Relaxed structures: TaWN2

In TaWN2, a fraction x of the N atoms was replaced by C. Every composition used one cell of 8 atoms with 4 of these sites, and the atoms and the lattice relaxed.

TaWCN (Cm), relaxed in PBE (VASP):
{"group": "Cm", "cell": {"a": 5.892, "b": 5.741, "c": 5.889, "beta": 119.94}, "sites": [["C", "2a", 0.1651, 0.5, 0.8257], ["C", "2a", 0.1707, 0, 0.3373], ["N", "2a", 0.1633, 0, 0.8308], ["N", "2a", 0.1668, 0.5, 0.3376], ["Ta", "4b", 0.4998, 0.251, 0.9996], ["W", "4b", 0.0005, 0.251, 0.5014]]}

TaWC2 (Pmm2), relaxed in PBE (VASP):
{"group": "Pmm2", "cell": {"a": 2.867, "b": 2.985, "c": 5.173}, "sites": [["C", "1a", 0, 0, 0.6589], ["C", "1b", 0, 0.5, 0.1753], ["Ta", "1c", 0.5, 0, 0.0011], ["W", "1d", 0.5, 0.5, 0.4979]]}
